Mn2Co4SnSb (R-3m)

This crystal was built from Mn2Co4GeSb (R-3m; itself made from MnCo2Sb by substitution) by replacing Ge by Sn.

Structure relaxed by LDA in the program GPAW. Also run on that structure: r2SCAN (VASP). Relaxed separately: the machine-learned potential PET-OMat-S.

Computing times, on virtual CPUs of a shared server
Method | k-points | One run
LDA (GPAW) | 10×10×10 | 13 min on 8 CPUs
rVV10 (VASP) | 10×10×10 | not given
r2SCAN (VASP) | 10×10×10 | not given
PET-OMat-S | n/a | under 1 s on 1 CPU
One run is the wall time to compute the 8-atom cell from scratch, at fixed geometry with those k-points, plus any analysis of its bands, orbitals and charges, which differs between methods.

The density of states is a broadened average over interpolated bands, and can be 20% or more from the value at the Fermi level itself. The orbitals' densities at the program's own Fermi level add up to more than the LDA density of states. Two such values in three are over 10% too low, and some by half. The formation energy's elemental references include antiferromagnetic fcc Mn. The spins were started parallel, and another order may lie lower.

data_Mn2Co4SnSb
_symmetry_space_group_name_H-M 'R-3m'
_symmetry_Int_Tables_number 166
_cell_length_a 4.137
_cell_length_b 4.137
_cell_length_c 20.259
_cell_angle_alpha 90
_cell_angle_beta 90
_cell_angle_gamma 120
loop_
_atom_site_label
_atom_site_fract_x
_atom_site_fract_y
_atom_site_fract_z
Mn1 0 0 0.2486
Co1 0 0 0.3738
Co2 0 0 0.1238
Sn1 0 0 0.5
Sb1 0 0 0

At 0 K, PET-OMat-S finds no imaginary vibration in a supercell of 32 atoms.

Property | LDA | PET-OMat-S | r2SCAN
Formation energy (eV/atom) | −0.039 | −0.120 | n/a
Spin moment per atom (μB) | 1.35 | n/a | 1.37
Volume per atom (Å³) | 12.51 | 13.48 | n/a
Bulk modulus (GPa) | n/a | 169 | n/a
Density of states at E_F (states/eV per atom) | 0.49 | n/a | 0.22

It has no band gap in LDA, and the states at the Fermi level are mainly Co d. In VASP, LDA gives a density of states at E_F of 0.56 states/eV per atom.

The measured saturation moment per atom is 1.315 μB at 5 K (Paudel et al., 2009; on samples of about this composition whose sites are disordered; it includes the orbital moment), while LDA gives 1.35 μB.